Relaxed structures: Cd4STe3

In Cd4STe3, every Cd atom was replaced by Mg or Hg. Each began in the structure of Cd4STe3, and the atoms and the lattice relaxed within its symmetry.

Cd4STe3 (P-4m2), relaxed in PBE (VASP):
{"group": "P-4m2", "cell": {"a": 4.569, "c": 12.821}, "sites": [["Cd", "2g", 0, 0.5, 0.3671], ["Cd", "2g", 0, 0.5, 0.8971], ["S", "1b", 0.5, 0.5, 0], ["Te", "1c", 0.5, 0.5, 0.5], ["Te", "2e", 0, 0, 0.2349]]}

Hg4STe3 (P-4m2), held on the lattice of Cd4STe3, relaxed in PBE (VASP):
{"group": "P-4m2", "cell": {"a": 4.569, "c": 12.821}, "sites": [["Hg", "2g", 0, 0.5, 0.3675], ["Hg", "2g", 0, 0.5, 0.8953], ["S", "1b", 0.5, 0.5, 0], ["Te", "1c", 0.5, 0.5, 0.5], ["Te", "2e", 0, 0, 0.2359]]}
